Relaxed structures: IrSn2

In IrSn2, one Sn atom in 16 was replaced by Al or Cd. All runs used one cell of 24 atoms, in which the atoms and the lattice relaxed.

Al substituting for Sn in IrSn2 (Fm-3m), 1 in 16, relaxed in PBEsol (VASP):
{"group": "F-43m", "cell": {"a": 12.635}, "sites": [["Al", "4d", 0.25, 0.25, 0.75], ["Ir", "16e", 0.1255, 0.1255, 0.1255], ["Ir", "16e", 0.1272, 0.1272, 0.6272], ["Sn", "4a", 0, 0, 0], ["Sn", "4b", 0, 0, 0.5], ["Sn", "4c", 0.25, 0.25, 0.25], ["Sn", "24f", 0, 0, 0.2499], ["Sn", "24g", 0.0038, 0.25, 0.75]]}

Cd substituting for Sn in IrSn2 (Fm-3m), 1 in 16, relaxed in PBEsol (VASP):
{"group": "F-43m", "cell": {"a": 12.683}, "sites": [["Cd", "4d", 0.25, 0.25, 0.75], ["Ir", "16e", 0.1218, 0.1218, 0.6218], ["Ir", "16e", 0.125, 0.125, 0.125], ["Sn", "4a", 0, 0, 0], ["Sn", "4b", 0, 0, 0.5], ["Sn", "4c", 0.25, 0.25, 0.25], ["Sn", "24f", 0, 0, 0.2494], ["Sn", "24g", 0.0036, 0.25, 0.75]]}
